Crystal record: La2Sn2S3OCl2 (Pm)

La2Sn2S3OCl2 was built from LaPbO2Cl (P21/m) by replacing 75% of the O by S in an ordered pattern, then replacing Pb by Sn.

PBEsol: plane-wave DFT, gave the structure
HSE06: hybrid DFT, relaxed for itself
MACE-MPA-0: machine-learned potential, relaxed for itself

Computing times, on virtual CPUs of a shared Intel Xeon server
Method | k-points | One run
PBEsol | 4×6×3 | 2.7 min on 1 CPU
r2SCAN | 4×6×3 | 2.9 min on 1 CPU
HSE06 | 3×4×2 | 3.2 min on 2 CPUs
MACE-MPA-0 | n/a | under 1 s on 1 CPU
One run is the wall time to compute the 10-atom cell from scratch, at fixed geometry with those k-points, plus any analysis of its bands, orbitals and charges, which differs between methods. Semilocal runs correct the energies, forces and stresses of HSE06 for a coarse k-mesh, and a single run's time leaves them out.

The formation energy's elemental references include the S8 molecule. The HSE06 k-mesh is coarse, which can put its gap about 0.05 eV off.

The crystal is monoclinic, Pm (No. 6), with a = 6.870 Å, b = 4.055 Å, c = 10.688 Å, β = 108.0°. Its sites are O 1b (0.965, 1/2, 0.0725); S 1a (0.872, 0, 0.8291), 1b (0.090, 1/2, 0.6399), 1a (0.048, 0, 0.3620); Cl 1b (0.537, 1/2, 0.1618), 1a (0.416, 0, 0.8801); La 1b (0.154, 1/2, 0.9330), 1a (0.804, 0, 0.0837); Sn 1b (0.279, 1/2, 0.4625), 1a (0.836, 0, 0.5753).

At 0 K, PBEsol finds no imaginary vibration at the zone centre, though MACE-MPA-0 finds a vibration that is very soft or unstable.

Band gap (eV): PBEsol gives 1.21, HSE06 gives 1.95
Formation energy (eV/atom): PBEsol gives −1.743, HSE06 gives −1.835, MACE-MPA-0 gives −1.790
Volume per atom (Å³): PBEsol gives 28.32, HSE06 gives 29.95, MACE-MPA-0 gives 31.06
Mean static permittivity: PBEsol gives 12.1
Bulk modulus (GPa): MACE-MPA-0 gives 15
Harmonic-mean electron mass (m_e): PBEsol gives 0.495, HSE06 gives 0.462

In PBEsol the gap is indirect; the valence edge is mainly S p and Sn s.